Relaxed structures: C3H3BrN2O3

Biaxial strain was applied to C3H3BrN2O3 in the (100) plane. Positive strain is tensile. The atoms and the rest of the lattice relaxed, so that the only stress is the imposed one.

C3H3BrN2O3 (P21/m), -0.5% biaxial strain in the (100) plane, relaxed in HSE06+D3 (VASP):
{"group": "P2_1/m", "cell": {"a": 6.86, "b": 6.356, "c": 7.0, "beta": 106.65}, "sites": [["Br", "2e", 0.3502, 0.75, 0.474], ["C", "2e", 0.037, 0.25, 0.2136], ["C", "2e", 0.2716, 0.75, 0.0358], ["C", "2e", 0.4051, 0.75, 0.233], ["H", "2e", 0.1965, 0.25, 0.2192], ["H", "4f", 0.0001, 0.6091, 0.7153], ["N", "2e", 0.3727, 0.75, 0.9041], ["N", "2e", 0.4083, 0.25, 0.7845], ["O", "2e", 0.073, 0.75, 0.9952], ["O", "2e", 0.2378, 0.25, 0.6673], ["O", "2e", 0.4243, 0.25, 0.9898]]}

C3H3BrN2O3 (P21/m), -0.5% biaxial strain in the (100) plane, relaxed in rVV10 (our DFT code):
{"group": "P2_1/m", "cell": {"a": 6.829, "b": 6.156, "c": 6.938, "beta": 106.68}, "sites": [["Br", "2e", 0.3458, 0.75, 0.4843], ["C", "2e", 0.0501, 0.25, 0.2133], ["C", "2e", 0.2649, 0.75, 0.0373], ["C", "2e", 0.4029, 0.75, 0.2362], ["H", "2e", 0.2109, 0.25, 0.2173], ["H", "4f", 0.0117, 0.1034, 0.2847], ["N", "2e", 0.3608, 0.75, 0.8974], ["N", "2e", 0.4067, 0.25, 0.7776], ["O", "2e", 0.063, 0.75, 0.0013], ["O", "2e", 0.2336, 0.25, 0.6621], ["O", "2e", 0.4307, 0.25, 0.0051]]}

C3H3BrN2O3 (P21/m), -0.5% biaxial strain in the (100) plane, relaxed in r2SCAN+D3(BJ) (our DFT code):
{"group": "P2_1/m", "cell": {"a": 6.832, "b": 6.178, "c": 6.95, "beta": 106.83}, "sites": [["Br", "2e", 0.3466, 0.75, 0.4824], ["C", "2e", 0.0449, 0.25, 0.212], ["C", "2e", 0.2642, 0.75, 0.0397], ["C", "2e", 0.4002, 0.75, 0.2376], ["H", "2e", 0.2055, 0.25, 0.2195], ["H", "4f", 0.0057, 0.1051, 0.2822], ["N", "2e", 0.3625, 0.75, 0.9038], ["N", "2e", 0.4112, 0.25, 0.7787], ["O", "2e", 0.0644, 0.75, 0.0005], ["O", "2e", 0.2402, 0.25, 0.663], ["O", "2e", 0.4318, 0.25, 0.9935]]}

C3H3BrN2O3 (P21/m), +0.5% biaxial strain in the (100) plane, relaxed in HSE06+D3 (VASP):
{"group": "P2_1/m", "cell": {"a": 6.797, "b": 6.42, "c": 7.07, "beta": 106.81}, "sites": [["Br", "2e", 0.3494, 0.75, 0.4724], ["C", "2e", 0.0365, 0.25, 0.2113], ["C", "2e", 0.2737, 0.75, 0.0386], ["C", "2e", 0.407, 0.75, 0.235], ["H", "2e", 0.198, 0.25, 0.2188], ["H", "4f", 0.0018, 0.6104, 0.7188], ["N", "2e", 0.3774, 0.75, 0.9097], ["N", "2e", 0.4039, 0.25, 0.7802], ["O", "2e", 0.0729, 0.75, 0.9961], ["O", "2e", 0.2324, 0.25, 0.6622], ["O", "2e", 0.418, 0.25, 0.9829]]}

C3H3BrN2O3 (P21/m), +0.5% biaxial strain in the (100) plane, relaxed in rVV10 (our DFT code):
{"group": "P2_1/m", "cell": {"a": 6.774, "b": 6.217, "c": 7.007, "beta": 106.84}, "sites": [["Br", "2e", 0.345, 0.75, 0.4812], ["C", "2e", 0.0502, 0.25, 0.2127], ["C", "2e", 0.2662, 0.75, 0.0382], ["C", "2e", 0.4041, 0.75, 0.2363], ["H", "2e", 0.2129, 0.25, 0.2185], ["H", "4f", 0.0109, 0.1049, 0.2829], ["N", "2e", 0.3644, 0.75, 0.9009], ["N", "2e", 0.4033, 0.25, 0.7754], ["O", "2e", 0.0623, 0.75, 0.0003], ["O", "2e", 0.2293, 0.25, 0.6591], ["O", "2e", 0.4256, 0.25, 0.0002]]}

C3H3BrN2O3 (P21/m), +0.5% biaxial strain in the (100) plane, relaxed in r2SCAN+D3(BJ) (our DFT code):
{"group": "P2_1/m", "cell": {"a": 6.773, "b": 6.24, "c": 7.02, "beta": 106.92}, "sites": [["Br", "2e", 0.3458, 0.75, 0.4799], ["C", "2e", 0.044, 0.25, 0.2106], ["C", "2e", 0.2663, 0.75, 0.0414], ["C", "2e", 0.4019, 0.75, 0.2384], ["H", "2e", 0.2064, 0.25, 0.2197], ["H", "4f", 0.0037, 0.1066, 0.2795], ["N", "2e", 0.3674, 0.75, 0.9083], ["N", "2e", 0.4071, 0.25, 0.7755], ["O", "2e", 0.0645, 0.75, 0.0003], ["O", "2e", 0.2353, 0.25, 0.6591], ["O", "2e", 0.4255, 0.25, 0.9876]]}

C3H3BrN2O3 (P21/m), +1% biaxial strain in the (100) plane, relaxed in HSE06+D3 (VASP):
{"group": "P2_1/m", "cell": {"a": 6.778, "b": 6.452, "c": 7.105, "beta": 106.89}, "sites": [["Br", "2e", 0.3491, 0.75, 0.4711], ["C", "2e", 0.0361, 0.25, 0.2105], ["C", "2e", 0.2745, 0.75, 0.0394], ["C", "2e", 0.4076, 0.75, 0.2353], ["H", "2e", 0.1982, 0.25, 0.2186], ["H", "4f", 0.0025, 0.6111, 0.7202], ["N", "2e", 0.3793, 0.75, 0.9118], ["N", "2e", 0.4023, 0.25, 0.7789], ["O", "2e", 0.073, 0.75, 0.9962], ["O", "2e", 0.2306, 0.25, 0.6607], ["O", "2e", 0.4157, 0.25, 0.9804]]}

C3H3BrN2O3 (P21/m), +1% biaxial strain in the (100) plane, relaxed in rVV10 (our DFT code):
{"group": "P2_1/m", "cell": {"a": 6.745, "b": 6.248, "c": 7.042, "beta": 106.93}, "sites": [["Br", "2e", 0.3444, 0.75, 0.4796], ["C", "2e", 0.0503, 0.25, 0.2125], ["C", "2e", 0.2669, 0.75, 0.0386], ["C", "2e", 0.4047, 0.75, 0.2364], ["H", "2e", 0.2138, 0.25, 0.2192], ["H", "4f", 0.0104, 0.1056, 0.2821], ["N", "2e", 0.3664, 0.75, 0.9028], ["N", "2e", 0.4014, 0.25, 0.7741], ["O", "2e", 0.062, 0.75, 0.9998], ["O", "2e", 0.2269, 0.25, 0.6575], ["O", "2e", 0.4228, 0.25, 0.9976]]}

C3H3BrN2O3 (P21/m), +1% biaxial strain in the (100) plane, relaxed in r2SCAN+D3(BJ) (our DFT code):
{"group": "P2_1/m", "cell": {"a": 6.752, "b": 6.271, "c": 7.055, "beta": 106.98}, "sites": [["Br", "2e", 0.3454, 0.75, 0.4785], ["C", "2e", 0.0434, 0.25, 0.2101], ["C", "2e", 0.2674, 0.75, 0.042], ["C", "2e", 0.4025, 0.75, 0.2386], ["H", "2e", 0.2066, 0.25, 0.2199], ["H", "4f", 0.0027, 0.1073, 0.2784], ["N", "2e", 0.3696, 0.75, 0.9103], ["N", "2e", 0.4054, 0.25, 0.7742], ["O", "2e", 0.0647, 0.75, 0.0001], ["O", "2e", 0.2334, 0.25, 0.6575], ["O", "2e", 0.4228, 0.25, 0.985]]}

C3H3BrN2O3 (P21/m), +1% biaxial strain in the (100) plane, other dimensions held, relaxed in HSE06+D3 (VASP):
{"group": "P2_1/m", "cell": {"a": 6.835, "b": 6.452, "c": 7.105, "beta": 106.88}, "sites": [["Br", "2e", 0.3497, 0.75, 0.4708], ["C", "2e", 0.0342, 0.25, 0.2099], ["C", "2e", 0.275, 0.75, 0.039], ["C", "2e", 0.4074, 0.75, 0.2347], ["H", "2e", 0.1948, 0.25, 0.2169], ["H", "4f", 0.0034, 0.6111, 0.7204], ["N", "2e", 0.3783, 0.75, 0.911], ["N", "2e", 0.4043, 0.25, 0.7799], ["O", "2e", 0.0752, 0.75, 0.9965], ["O", "2e", 0.2338, 0.25, 0.6621], ["O", "2e", 0.4182, 0.25, 0.9817]]}

C3H3BrN2O3 (P21/m), +1% biaxial strain in the (100) plane, other dimensions held, relaxed in rVV10 (our DFT code):
{"group": "P2_1/m", "cell": {"a": 6.804, "b": 6.248, "c": 7.042, "beta": 106.91}, "sites": [["Br", "2e", 0.345, 0.75, 0.4786], ["C", "2e", 0.0488, 0.25, 0.2121], ["C", "2e", 0.267, 0.75, 0.0376], ["C", "2e", 0.4042, 0.75, 0.2351], ["H", "2e", 0.2106, 0.25, 0.2173], ["H", "4f", 0.01, 0.1056, 0.2822], ["N", "2e", 0.365, 0.75, 0.9012], ["N", "2e", 0.4038, 0.25, 0.776], ["O", "2e", 0.064, 0.75, 0.9999], ["O", "2e", 0.2307, 0.25, 0.6599], ["O", "2e", 0.4259, 0.25, 0.9999]]}

C3H3BrN2O3 (P21/m), +1% biaxial strain in the (100) plane, other dimensions held, relaxed in r2SCAN+D3(BJ) (our DFT code):
{"group": "P2_1/m", "cell": {"a": 6.8, "b": 6.271, "c": 7.055, "beta": 107.03}, "sites": [["Br", "2e", 0.3461, 0.75, 0.4782], ["C", "2e", 0.042, 0.25, 0.2097], ["C", "2e", 0.2677, 0.75, 0.0417], ["C", "2e", 0.4025, 0.75, 0.2382], ["H", "2e", 0.2038, 0.25, 0.2187], ["H", "4f", 0.002, 0.1073, 0.2783], ["N", "2e", 0.3687, 0.75, 0.9096], ["N", "2e", 0.407, 0.25, 0.775], ["O", "2e", 0.0664, 0.75, 0.0003], ["O", "2e", 0.2359, 0.25, 0.6586], ["O", "2e", 0.425, 0.25, 0.986]]}
